Relaxed structures from a DFT study of Si on O's site in Dy2O3 (Ia-3)

They can include metastable forms and reference structures, such as a clean host or a free molecule. Learned potentials proposed many of the starting structures, and made any amorphous part.

A periodic cell (Dy64O95Si, charge +4), relaxed in r2SCAN:
160
Lattice="-10.5989 -10.5989 0 -10.5989 0 -10.5989 0 -10.5989 -10.5989" pbc="T T T"
O -12.124 -11.987 -20.169
O -14.861 -14.41 -19.806
O -17.245 -16.939 -19.684
Dy -13.007 -10.735 -18.685
Dy -13.583 -15.904 -18.514
Dy -10.612 -7.941 -18.284
Dy -15.904 -13.249 -18.191
O -17.269 -14.855 -17.377
O -14.538 -11.643 -17.38
O -16.841 -19.734 -17.287
O -11.693 -12.028 -17.313
O -9.167 -9.526 -17.347
O -14.858 -17.388 -17.242
O -14.395 -14.514 -16.929
O -11.605 -8.884 -16.302
O -9.575 -7.023 -16.316
Dy -10.492 -10.869 -15.989
Dy -13.25 -18.217 -15.867
Dy -15.861 -15.87 -15.871
Dy -10.608 -15.899 -15.861
Dy -18.545 -13.585 -15.871
Dy -13.274 -12.914 -15.868
Dy -7.69 -8.328 -15.943
Si -10.517 -8.025 -15.347
O -17.385 -17.255 -14.902
O -14.408 -9.226 -14.905
O -14.434 -19.834 -14.808
O -12.102 -14.511 -14.808
O -9.037 -11.925 -14.784
O -11.653 -17.387 -14.486
O -16.972 -14.393 -14.513
O -14.836 -12.093 -14.514
O -11.518 -6.941 -14.533
O -14.533 -16.945 -14.364
O -19.893 -14.857 -14.431
O -9.229 -14.831 -14.358
O -11.91 -11.635 -14.438
O -6.761 -9.532 -14.407
Dy -15.885 -18.526 -13.553
Dy -10.601 -13.27 -13.53
Dy -18.239 -15.89 -13.255
Dy -13.567 -10.596 -13.257
Dy -12.916 -15.902 -13.217
Dy -2.985 -10.596 -13.207
Dy -12.94 -5.268 -13.157
Dy -8.222 -10.669 -13.131
Dy -10.603 -18.547 -12.878
Dy -5.289 -13.264 -12.874
Dy -15.903 -13.244 -12.9
Dy -10.625 -7.919 -12.573
O -14.536 -14.844 -12.078
O -6.662 -11.651 -12.077
O -17.271 -11.647 -12.075
O -11.978 -20.14 -12.025
O -9.23 -16.951 -12.025
O -11.973 -9.579 -12.028
O -14.834 -9.114 -11.979
O -6.372 -6.776 -11.979
O -9.233 -6.304 -12.02
O -11.633 -14.408 -11.93
O -20.17 -12.087 -11.928
O -9.529 -12.099 -11.929
O -4.269 -9.088 -11.942
O -11.66 -3.812 -11.935
O -17.424 -14.525 -11.651
O -14.381 -11.965 -11.654
O -9.095 -9.226 -11.671
O -12.093 -17.27 -11.586
O -6.781 -14.532 -11.608
O -3.816 -11.97 -11.608
O -12.111 -6.66 -11.592
Dy -7.921 -18.216 -10.576
Dy -10.626 -15.891 -10.584
Dy -13.267 -13.586 -10.587
Dy -18.536 -12.906 -10.587
Dy -7.924 -12.91 -10.562
Dy -15.886 -10.611 -10.605
Dy -5.311 -10.592 -10.57
Dy -2.687 -8.278 -10.577
Dy -7.929 -7.575 -10.555
Dy -15.887 -5.311 -10.577
Dy -5.319 -5.282 -10.602
Dy -13.273 -3.005 -10.577
Dy -10.582 -0.006 -10.588
Dy -10.609 -10.641 -10.535
Dy -13.276 -8.327 -10.543
Dy -10.589 -5.252 -10.521
O -9.08 -14.515 -9.561
O -12.092 -11.984 -9.52
O -17.365 -9.221 -9.539
O -6.823 -9.227 -9.545
O -14.384 -6.674 -9.537
O -3.844 -6.676 -9.544
O -9.103 -3.908 -9.509
O -14.869 -14.393 -9.219
O -16.938 -12.097 -9.216
O -6.342 -12.089 -9.204
O -11.63 -9.117 -9.2
O -9.565 -6.788 -9.197
O -9.488 -17.358 -9.076
O -11.973 -14.857 -9.072
O -9.227 -11.663 -9.072
O -14.509 -9.576 -9.091
O -3.962 -9.557 -9.089
O -1.122 -9.146 -9.073
O -6.695 -6.326 -9.091
O -11.977 -4.233 -9.067
O -9.237 -1.028 -9.063
Dy -10.622 -13.234 -8.281
Dy -15.844 -7.948 -8.296
Dy -5.354 -7.943 -8.286
Dy -10.582 -2.667 -8.288
Dy -8.21 -15.768 -8.071
Dy -18.17 -10.617 -7.965
Dy -3.032 -5.287 -7.968
Dy -12.903 -10.604 -7.911
Dy -7.624 -10.591 -7.915
Dy -8.297 -5.297 -7.907
Dy -10.604 -7.948 -7.573
Dy -5.303 -2.651 -7.592
O -14.525 -11.653 -6.759
O -9.234 -9.55 -6.758
O -1.424 -6.376 -6.806
O -11.976 -6.344 -6.753
O -6.682 -4.242 -6.757
O -9.528 -14.486 -6.704
O -4.336 -6.772 -6.673
O -11.631 -12.142 -6.628
O -6.355 -9.104 -6.648
O -9.575 -3.748 -6.625
O -6.811 -11.982 -6.33
O -12.107 -9.242 -6.312
O -9.105 -6.653 -6.311
O -3.801 -3.931 -6.324
O -6.804 -1.368 -6.32
Dy -10.728 -15.669 -5.357
Dy -13.275 -12.895 -5.265
Dy -10.598 -10.593 -5.263
Dy -5.34 -10.612 -5.279
Dy -7.96 -8.279 -5.269
Dy -2.855 -7.54 -5.299
Dy -5.34 -5.259 -5.273
Dy -7.926 -3.002 -5.265
Dy -5.26 -0.052 -5.275
O -9.107 -11.981 -4.213
O -6.787 -6.661 -4.213
O -1.568 -3.947 -4.189
O -9.555 -9.106 -3.887
O -6.346 -3.801 -3.885
O -4.261 -1.498 -3.884
O -11.977 -11.654 -3.763
O -6.674 -9.552 -3.772
O -3.885 -6.35 -3.793
Dy -5.326 -7.963 -2.959
Dy -10.607 -13.224 -2.934
Dy -8.291 -10.593 -2.623
Dy -7.621 -5.303 -2.608
O -3.921 -4.271 -1.483
O -6.343 -6.812 -1.343
O -9.114 -9.224 -0.989

A periodic cell (Dy32O47Si, charge +6), relaxed in r2SCAN:
80
Lattice="0 0 -10.5989 0 10.5989 0 10.5989 0 0" pbc="T T T"
Dy 7.905 7.641 -10.59
Dy 7.936 2.309 -10.54
Dy 5.327 5.383 -10.501
Dy 2.66 8.234 -10.518
Dy 10.488 10.502 -10.523
Dy 5.311 10.568 -10.549
Dy 10.448 5.411 -10.436
Dy 2.635 2.86 -10.208
O 6.802 3.946 -9.576
O 1.435 6.678 -9.554
O 9.082 9.232 -9.543
O 3.777 1.3 -9.436
O 0.967 3.812 -9.282
O 9.58 1.476 -9.219
O 6.297 6.795 -9.237
O 4.218 9.106 -9.188
O 6.679 1.056 -9.11
O 3.919 4.197 -9.131
O 9.185 6.385 -9.076
O 1.341 9.578 -9.049
Dy 5.363 2.645 -8.257
Dy 10.579 7.956 -8.246
Dy 8.254 0.01 -7.953
Dy 2.307 5.383 -7.955
Dy 7.611 5.311 -7.92
Dy 2.949 10.561 -7.846
Dy 10.556 2.655 -7.577
Dy 5.294 7.962 -7.609
O 9.223 4.251 -6.785
O 3.916 6.376 -6.818
O 6.657 9.586 -6.775
O 6.326 3.851 -6.689
O 1.022 6.798 -6.658
O 9.514 9.095 -6.672
O 1.384 1.132 -6.58
O 4.302 1.519 -6.615
O 1.502 3.997 -6.444
O 6.82 6.715 -6.385
O 9.083 1.354 -6.334
O 3.811 9.243 -6.291
Dy 2.774 2.569 -5.496
Dy 7.907 2.994 -5.374
Dy 2.621 7.64 -5.351
Dy 5.37 10.542 -5.379
Dy 10.493 10.47 -5.421
Dy 0.01 5.274 -5.265
Dy 5.363 5.384 -5.333
Dy 7.925 8.263 -5.28
O 4.005 3.986 -4.266
O 1.458 9.282 -4.274
O 6.679 1.399 -4.229
O 9.113 6.683 -4.226
O 9.44 3.745 -3.966
O 4.222 6.851 -3.955
O 6.316 9.099 -3.918
O 6.731 4.332 -3.819
O 1.336 6.418 -3.761
O 9.209 9.613 -3.809
O 3.466 1.449 -3.46
O 1.572 3.389 -3.361
Dy 5.525 2.76 -3.02
Dy 10.52 7.969 -2.965
Dy 3.009 5.456 -2.847
Dy 8.296 5.356 -2.651
Dy 2.386 10.21 -2.59
Dy 7.548 10.57 -2.639
Si 2.634 2.509 -2.519
Dy 10.236 2.605 -2.385
Dy 5.343 7.894 -2.3
O 3.605 3.446 -1.583
O 9.195 0.969 -1.474
O 1.685 1.603 -1.488
O 6.66 6.29 -1.458
O 3.969 9.447 -1.467
O 6.316 1.566 -1.338
O 9.538 6.821 -1.328
O 1.059 9.12 -1.311
O 9.25 3.92 -1.078
O 3.758 6.557 -1.061
O 6.771 9.229 -1.036

A periodic cell (Dy32O47Si, charge +6), relaxed in HSE06:
80
Lattice="0 0 -10.5989 0 10.5989 0 10.5989 0 0" pbc="T T T"
Dy 5.363 5.359 -10.575
Dy 7.967 7.643 -10.567
Dy 5.309 0.022 -10.547
Dy 7.896 2.402 -10.536
Dy 2.799 3.141 -10.489
Dy 0.009 5.3 -10.516
Dy 2.771 8.251 -10.466
Dy 10.539 0.006 -10.197
O 3.68 1.345 -9.637
O 6.827 3.959 -9.539
O 1.502 6.681 -9.549
O 9.107 9.289 -9.473
O 9.515 1.578 -9.197
O 1.086 3.785 -9.205
O 6.388 6.836 -9.204
O 4.268 9.106 -9.183
O 6.645 1.084 -9.08
O 3.963 4.295 -9.093
O 9.248 6.356 -9.089
O 1.391 9.533 -9.063
Dy 5.339 2.711 -8.274
Dy 10.598 7.886 -8.241
Dy 3.03 0.004 -7.91
Dy 8.205 0.049 -7.874
Dy 2.334 5.327 -7.928
Dy 7.631 5.323 -7.933
Dy 0.014 2.71 -7.563
Dy 5.319 7.937 -7.594
O 9.236 4.261 -6.796
O 3.972 6.332 -6.802
O 6.666 9.555 -6.78
O 1.429 1.084 -6.708
O 4.284 1.539 -6.715
O 6.359 3.812 -6.666
O 1.081 6.818 -6.672
O 9.518 9.07 -6.623
O 9.158 1.341 -6.293
O 1.506 3.961 -6.318
O 6.836 6.691 -6.315
O 3.811 9.258 -6.273
Dy 0.074 10.499 -5.52
Dy 5.36 0.048 -5.363
Dy 2.812 2.429 -5.413
Dy 10.595 5.355 -5.378
Dy 7.947 3.003 -5.312
Dy 5.342 5.317 -5.286
Dy 2.724 7.541 -5.327
Dy 7.878 8.255 -5.32
O 1.492 9.121 -4.281
O 6.786 1.403 -4.24
O 3.856 3.956 -4.241
O 9.147 6.793 -4.204
O 9.567 3.902 -3.975
O 3.911 1.139 -3.873
O 4.292 6.814 -3.894
O 6.37 9.154 -3.9
O 6.718 4.285 -3.795
O 1.404 6.242 -3.79
O 9.44 9.802 -3.517
O 0.765 1.085 -3.397
Dy 5.345 2.728 -2.975
Dy 0.08 7.731 -2.998
Dy 2.665 10.335 -2.957
Dy 7.418 0.029 -2.626
Si 10.4 0.072 -2.55
Dy 3.066 5.302 -2.627
Dy 8.248 5.381 -2.65
Dy 10.532 3.009 -2.392
Dy 5.338 7.916 -2.273
O 9.481 0.989 -1.575
O 0.749 9.73 -1.61
O 1.444 4.155 -1.457
O 6.723 6.394 -1.461
O 3.877 9.504 -1.442
O 6.394 1.514 -1.346
O 4.331 3.842 -1.34
O 9.654 6.828 -1.32
O 9.091 3.939 -1.085
O 3.827 6.692 -1.004
O 6.778 9.257 -1.007

A periodic cell (Dy32O47Si, charge +5, net moment 1 μB), relaxed in HSE06:
80
Lattice="0 0 -10.5989 0 10.5989 0 10.5989 0 0" pbc="T T T"
Dy 5.362 5.342 -10.573
Dy 7.98 7.655 -10.572
Dy 5.302 0.03 -10.539
Dy 7.899 2.384 -10.548
Dy 2.762 3.082 -10.532
Dy 0.02 5.31 -10.51
Dy 2.785 8.243 -10.458
Dy 0.012 0.071 -10.247
O 3.774 1.384 -9.557
O 6.84 3.952 -9.54
O 1.513 6.688 -9.536
O 9.144 9.307 -9.499
O 9.515 1.585 -9.203
O 1.094 3.795 -9.203
O 6.395 6.832 -9.208
O 4.281 9.101 -9.187
O 6.664 1.075 -9.087
O 3.965 4.285 -9.099
O 9.25 6.372 -9.08
O 1.412 9.544 -9.08
Dy 5.34 2.705 -8.276
Dy 0.009 7.907 -8.253
Dy 3.045 0.016 -7.923
Dy 8.228 0.038 -7.894
Dy 2.353 5.324 -7.929
Dy 7.64 5.321 -7.929
Dy 0.019 2.71 -7.574
Dy 5.333 7.936 -7.591
O 9.247 4.259 -6.786
O 3.981 6.339 -6.789
O 6.675 9.561 -6.774
O 1.436 1.086 -6.731
O 4.294 1.543 -6.693
O 6.383 3.809 -6.655
O 1.092 6.832 -6.662
O 9.525 9.061 -6.627
O 9.171 1.333 -6.306
O 1.516 3.958 -6.325
O 6.848 6.694 -6.314
O 3.816 9.253 -6.315
Dy 0.101 10.491 -5.526
Dy 2.81 2.423 -5.414
Dy 0.015 5.343 -5.364
Dy 5.331 0.027 -5.35
Dy 7.973 2.988 -5.294
Dy 5.356 5.315 -5.287
Dy 2.731 7.575 -5.303
Dy 7.894 8.266 -5.307
O 3.855 3.956 -4.251
O 6.764 1.398 -4.249
O 9.149 6.768 -4.211
O 1.532 9.174 -4.224
O 3.888 1.13 -3.869
O 9.614 3.872 -3.943
O 4.309 6.804 -3.898
O 6.352 9.138 -3.905
O 6.729 4.272 -3.786
O 1.424 6.264 -3.804
O 9.361 9.751 -3.566
O 0.604 1.062 -3.496
Dy 5.326 2.726 -2.983
Dy 0.082 7.734 -3.003
Dy 2.584 10.484 -2.791
Dy 7.378 0.025 -2.629
Si 10.297 0.048 -2.593
Dy 3.071 5.311 -2.628
Dy 8.275 5.355 -2.639
Dy 0.002 2.97 -2.322
Dy 5.329 7.913 -2.271
O 0.608 9.667 -1.651
O 9.377 0.959 -1.612
O 6.732 6.386 -1.465
O 1.438 4.273 -1.445
O 3.869 9.497 -1.435
O 6.362 1.517 -1.348
O 4.319 3.841 -1.346
O 9.652 6.817 -1.326
O 9.117 3.921 -1.064
O 3.838 6.688 -1
O 6.761 9.253 -1.004

A periodic cell (Dy32O47Si, charge +4), relaxed in HSE06:
80
Lattice="0 0 -10.5989 0 10.5989 0 10.5989 0 0" pbc="T T T"
Dy 5.29 0.022 -10.556
Dy 7.899 2.348 -10.594
Dy 0.013 5.299 -10.542
Dy 2.772 8.235 -10.486
Dy 0.086 0.146 -10.37
O 3.79 1.381 -9.559
O 6.85 3.941 -9.582
O 1.503 6.689 -9.564
O 9.159 9.307 -9.547
O 9.518 1.587 -9.241
O 1.083 3.79 -9.23
O 6.389 6.827 -9.243
O 4.271 9.09 -9.212
O 6.67 1.06 -9.124
O 3.969 4.284 -9.118
O 9.245 6.379 -9.106
O 1.42 9.562 -9.136
Dy 5.34 2.703 -8.32
Dy 0.005 7.934 -8.301
Dy 3.031 0.015 -7.952
Dy 8.251 0.022 -7.951
Dy 2.355 5.326 -7.967
Dy 7.638 5.317 -7.96
Dy 0.01 2.704 -7.601
Dy 5.333 7.935 -7.615
O 9.24 4.252 -6.81
O 3.97 6.351 -6.802
O 6.671 9.571 -6.79
O 1.435 1.091 -6.72
O 4.315 1.529 -6.726
O 6.378 3.812 -6.681
O 1.079 6.837 -6.688
O 9.534 9.065 -6.649
O 1.518 3.96 -6.369
O 3.805 9.248 -6.364
O 9.163 1.332 -6.344
O 6.849 6.7 -6.349
Dy 2.846 2.444 -5.482
Dy 0.079 10.492 -5.521
Dy 5.291 0.001 -5.351
Dy 0.016 5.324 -5.376
Dy 7.975 2.969 -5.312
Dy 5.362 5.33 -5.31
Dy 2.702 7.608 -5.317
Dy 7.899 8.277 -5.317
O 6.726 1.386 -4.278
O 3.853 3.974 -4.287
O 9.121 6.719 -4.25
O 1.516 9.248 -4.229
O 9.655 3.796 -3.97
O 3.799 1.149 -3.883
O 4.294 6.812 -3.931
O 6.321 9.118 -3.935
O 6.729 4.253 -3.811
O 1.42 6.295 -3.845
O 9.275 9.68 -3.626
Dy 5.302 2.72 -3.019
Dy 0.041 7.745 -3.035
Dy 2.47 0.002 -2.652
Si 10.272 0.064 -2.707
Dy 3.053 5.324 -2.659
Dy 8.297 5.305 -2.658
Dy 7.354 0.009 -2.65
Dy 0.052 2.871 -2.28
Dy 5.308 7.908 -2.295
O 9.282 0.906 -1.658
O 0.472 9.569 -1.698
O 1.412 4.344 -1.487
O 6.728 6.366 -1.51
O 3.839 9.503 -1.455
O 6.315 1.508 -1.377
O 4.296 3.837 -1.389
O 9.627 6.779 -1.366
O 1.524 1.434 -1.155
O 9.145 3.874 -1.081
O 3.834 6.683 -1.025
O 6.729 9.237 -1.028
Dy 2.705 3.032 -0.012
Dy 5.351 5.321 -0.004
Dy 7.989 7.66 -0.01

A periodic cell (Dy32O47Si, charge +3, net moment 1 μB), relaxed in HSE06:
80
Lattice="0 0 -10.5989 0 10.5989 0 10.5989 0 0" pbc="T T T"
Dy 5.27 0.03 -10.566
Dy 0.002 5.282 -10.557
Dy 2.742 8.258 -10.52
Dy 0.09 0.151 -10.346
O 3.784 1.386 -9.557
O 6.846 3.941 -9.59
O 1.49 6.697 -9.574
O 9.148 9.304 -9.526
O 6.39 6.826 -9.251
O 9.513 1.596 -9.229
O 1.084 3.799 -9.234
O 4.261 9.082 -9.233
O 6.664 1.056 -9.121
O 3.97 4.288 -9.125
O 9.242 6.385 -9.111
O 1.418 9.55 -9.126
Dy 5.326 2.696 -8.311
Dy 0.004 7.939 -8.283
Dy 2.357 5.338 -7.979
Dy 7.639 5.319 -7.97
Dy 3.035 0.018 -7.94
Dy 8.261 0.032 -7.937
Dy 0.021 2.709 -7.604
Dy 5.338 7.945 -7.625
O 1.425 1.086 -6.781
O 9.25 4.268 -6.818
O 3.972 6.365 -6.811
O 6.694 9.557 -6.799
O 4.31 1.507 -6.721
O 6.377 3.824 -6.693
O 1.078 6.829 -6.682
O 9.572 9.11 -6.614
O 1.541 3.967 -6.397
O 6.859 6.706 -6.359
O 3.82 9.243 -6.365
O 9.159 1.361 -6.341
Dy 0.095 10.582 -5.457
Dy 5.305 0.016 -5.359
Dy 2.796 2.452 -5.416
Dy 0.038 5.292 -5.361
Dy 7.973 2.989 -5.319
Dy 5.361 5.339 -5.318
Dy 2.699 7.618 -5.319
Dy 7.924 8.28 -5.312
O 6.774 1.387 -4.284
O 3.885 3.97 -4.299
O 9.138 6.707 -4.258
O 1.514 9.252 -4.228
O 9.595 3.817 -3.967
O 3.934 1.103 -3.87
O 4.284 6.807 -3.935
O 6.329 9.103 -3.94
O 6.721 4.269 -3.822
O 1.431 6.291 -3.848
O 9.249 9.622 -3.571
Dy 5.321 2.715 -3.025
Dy 0.049 7.733 -3.033
Dy 2.431 0.094 -2.705
Dy 3.046 5.289 -2.674
Dy 8.301 5.293 -2.658
Dy 7.34 0.001 -2.647
Si 10.245 0.011 -2.649
Dy 0.11 2.822 -2.364
Dy 5.28 7.919 -2.3
O 9.253 0.857 -1.603
O 0.466 9.521 -1.645
O 1.408 4.339 -1.48
O 6.715 6.375 -1.517
O 3.804 9.536 -1.483
O 6.319 1.511 -1.374
O 4.301 3.827 -1.392
O 9.617 6.77 -1.372
O 1.502 1.425 -1.099
O 9.159 3.856 -1.103
O 3.815 6.681 -1.035
O 6.705 9.233 -1.022
Dy 7.911 2.347 -0.004
Dy 2.698 3.035 -0.015
Dy 5.346 5.325 -0.014
Dy 7.987 7.664 -0.017

A periodic cell (Dy32O47Si, charge +2), relaxed in HSE06:
80
Lattice="0 0 -10.5989 0 10.5989 0 10.5989 0 0" pbc="T T T"
Dy 7.957 7.581 -10.597
Dy 2.703 2.998 -10.538
Dy 0.013 5.321 -10.512
O 6.819 3.91 -9.572
O 9.176 9.168 -9.632
O 3.817 1.359 -9.546
O 1.572 6.647 -9.508
O 9.575 1.462 -9.286
O 6.661 1.018 -9.167
O 6.346 6.772 -9.238
O 4.264 9.083 -9.237
O 1.086 3.791 -9.066
O 3.955 4.259 -9.071
O 1.4 9.552 -9.099
O 9.248 6.346 -9.05
Dy 5.362 2.634 -8.318
Dy 0.03 7.962 -8.314
Dy 8.188 10.469 -8.08
Dy 2.347 5.327 -7.961
Dy 7.606 5.279 -7.957
Dy 3.012 10.577 -7.95
Dy 10.49 2.555 -7.602
Dy 5.281 7.898 -7.622
O 9.226 4.259 -6.772
O 6.642 9.481 -6.821
O 1.416 1.075 -6.719
O 4.372 1.443 -6.715
O 6.357 3.774 -6.661
O 3.936 6.301 -6.74
O 1.107 6.792 -6.691
O 9.539 9.02 -6.7
O 8.83 1.221 -6.59
O 6.83 6.653 -6.356
O 3.811 9.213 -6.344
O 1.209 3.737 -5.798
Dy 7.956 2.883 -5.358
Dy 10.475 5.575 -5.377
Dy 10.483 10.55 -5.428
Dy 2.948 2.303 -5.347
Dy 5.386 5.314 -5.262
Dy 2.68 7.636 -5.266
Dy 7.912 8.288 -5.302
Dy 5.354 10.54 -5.311
Si 0.242 2.722 -4.75
O 3.896 3.933 -4.278
O 1.475 9.348 -4.267
O 6.804 1.334 -4.242
O 9.037 6.698 -4.186
O 9.819 3.822 -3.892
O 4.256 6.783 -3.914
O 6.349 9.076 -3.917
O 3.914 1.048 -3.829
O 6.792 4.197 -3.794
O 1.336 6.403 -3.814
O 9.23 9.57 -3.836
Dy 5.36 2.65 -2.972
Dy 0 7.998 -2.957
Dy 2.965 5.276 -2.667
Dy 8.315 5.301 -2.591
Dy 2.39 10.545 -2.613
Dy 7.628 10.579 -2.638
Dy 5.325 7.909 -2.306
Dy 0.046 2.694 -2.015
O 9.26 1.027 -1.497
O 6.702 6.305 -1.508
O 3.942 9.523 -1.529
O 6.357 1.473 -1.381
O 4.257 3.782 -1.375
O 1.409 4.298 -1.352
O 1.1 9.09 -1.372
O 9.6 6.787 -1.333
O 1.557 1.366 -1.085
O 3.809 6.641 -1.063
O 9.127 3.94 -0.984
O 6.806 9.201 -1.032
Dy 7.942 2.276 -0.002
Dy 5.31 5.282 -0.014
Dy 2.688 8.258 -0.003
Dy 0.032 10.562 0
Dy 5.294 10.582 -0.02

A periodic cell (Dy32O47Si, charge +1, net moment 1 μB), relaxed in HSE06:
80
Lattice="0 0 -10.5989 0 10.5989 0 10.5989 0 0" pbc="T T T"
Dy 7.909 2.284 -10.57
Dy 2.697 3.017 -10.555
Dy 0.002 10.555 -10.569
Dy 0.003 5.357 -10.53
O 9.132 9.183 -9.609
O 3.8 1.372 -9.549
O 6.795 3.922 -9.546
O 1.499 6.702 -9.548
O 9.568 1.489 -9.26
O 4.25 9.097 -9.255
O 1.037 3.797 -9.216
O 6.347 6.787 -9.247
O 6.629 1.026 -9.15
O 3.957 4.268 -9.108
O 9.22 6.362 -9.072
O 1.379 9.552 -9.088
Dy 5.32 2.651 -8.31
Dy 0.003 7.951 -8.3
Dy 2.362 5.335 -7.979
Dy 8.189 10.514 -8.048
Dy 2.996 10.586 -7.955
Dy 7.613 5.29 -7.95
Dy 10.586 2.618 -7.57
Dy 5.285 7.929 -7.636
O 9.233 4.259 -6.763
O 3.94 6.355 -6.769
O 6.631 9.509 -6.799
O 1.399 1.018 -6.73
O 4.317 1.478 -6.705
O 6.348 3.779 -6.666
O 1.063 6.84 -6.666
O 9.481 9.029 -6.71
O 8.88 1.256 -6.556
O 1.608 4.005 -6.43
O 6.798 6.655 -6.368
O 3.802 9.227 -6.358
Dy 10.474 10.494 -5.452
Dy 2.81 2.412 -5.424
Dy 7.935 2.902 -5.358
Dy 0.06 5.372 -5.37
Dy 5.344 5.316 -5.285
Dy 2.672 7.645 -5.289
Dy 7.907 8.246 -5.297
Dy 5.299 10.568 -5.301
Si 0.112 2.492 -4.504
O 6.771 1.348 -4.255
O 3.868 3.952 -4.27
O 9.112 6.618 -4.268
O 1.467 9.331 -4.274
O 3.845 1.086 -3.853
O 4.258 6.801 -3.925
O 6.336 9.09 -3.924
O 9.686 3.705 -3.796
O 6.743 4.215 -3.815
O 1.377 6.377 -3.813
O 9.209 9.519 -3.841
Dy 5.311 2.649 -2.999
Dy 10.595 7.961 -2.995
Dy 7.63 -0.001 -2.656
Dy 2.979 5.285 -2.659
Dy 8.299 5.298 -2.629
Dy 2.33 10.591 -2.629
Dy 5.302 7.938 -2.314
Dy 0.002 2.699 -1.891
O 6.686 6.331 -1.536
O 3.904 9.559 -1.549
O 9.209 1.014 -1.429
O 6.334 1.488 -1.391
O 4.265 3.802 -1.384
O 1.402 4.333 -1.382
O 9.558 6.806 -1.377
O 1.062 9.097 -1.386
O 3.808 6.665 -1.051
O 1.536 1.361 -1.031
O 6.785 9.226 -1.048
O 9.056 3.979 -0.947
Dy 5.27 0.006 -0.037
Dy 5.321 5.294 -0.023
Dy 7.943 7.6 -0.019
Dy 2.653 8.278 -0.013

A periodic cell (Dy32O47Si), relaxed in HSE06:
80
Lattice="0 0 -10.5989 0 10.5989 0 10.5989 0 0" pbc="T T T"
Dy 2.685 3.016 -10.56
Dy 0 10.551 -10.551
Dy 7.912 2.279 -10.549
Dy 10.591 5.343 -10.537
O 1.47 6.72 -9.578
O 9.13 9.179 -9.591
O 3.795 1.373 -9.544
O 6.796 3.92 -9.528
O 4.253 9.094 -9.255
O 9.574 1.486 -9.24
O 1.033 3.8 -9.241
O 6.353 6.783 -9.245
O 6.623 1.023 -9.135
O 3.973 4.266 -9.128
O 9.217 6.363 -9.071
O 1.378 9.54 -9.074
Dy 5.315 2.651 -8.288
Dy 0 7.936 -8.266
Dy 2.395 5.379 -8.025
Dy 8.197 10.518 -8.026
Dy 7.628 5.28 -7.933
Dy 2.997 10.586 -7.941
Dy 0.015 2.625 -7.561
Dy 5.299 7.937 -7.634
O 9.258 4.265 -6.764
O 3.961 6.365 -6.777
O 6.634 9.513 -6.786
O 1.396 1 -6.734
O 4.308 1.47 -6.697
O 6.369 3.771 -6.652
O 1.076 6.81 -6.656
O 9.472 9.04 -6.695
O 8.897 1.27 -6.554
O 1.723 4.01 -6.563
O 6.803 6.652 -6.369
O 3.806 9.222 -6.355
Dy 2.759 2.453 -5.416
Dy 10.468 10.527 -5.407
Dy 7.993 2.895 -5.313
Dy 0.142 5.229 -5.316
Dy 5.352 5.307 -5.285
Dy 2.669 7.634 -5.293
Dy 7.925 8.227 -5.286
Dy 5.289 10.575 -5.292
Si 0.142 2.496 -4.464
O 3.876 3.956 -4.27
O 9.144 6.6 -4.282
O 1.468 9.318 -4.275
O 6.772 1.347 -4.25
O 4.266 6.796 -3.923
O 6.339 9.088 -3.92
O 3.845 1.084 -3.842
O 9.627 3.732 -3.757
O 6.728 4.222 -3.805
O 1.404 6.374 -3.803
O 9.2 9.484 -3.824
Dy 5.308 2.644 -3.004
Dy 0 7.939 -3.006
Dy 7.644 0.004 -2.656
Dy 2.979 5.268 -2.654
Dy 2.308 0.004 -2.641
Dy 8.311 5.293 -2.646
Dy 5.298 7.942 -2.313
Dy 10.57 2.683 -1.884
O 3.896 9.568 -1.55
O 6.686 6.342 -1.537
O 9.186 0.994 -1.379
O 6.333 1.493 -1.383
O 4.269 3.795 -1.383
O 1.398 4.335 -1.381
O 9.555 6.807 -1.379
O 1.055 9.1 -1.386
O 1.525 1.357 -1.021
O 3.809 6.663 -1.041
O 6.783 9.231 -1.043
O 9.028 3.982 -0.93
Dy 5.265 0.01 -0.035
Dy 5.337 5.288 -0.03
Dy 7.946 7.602 -0.018
Dy 2.647 8.288 -0.017
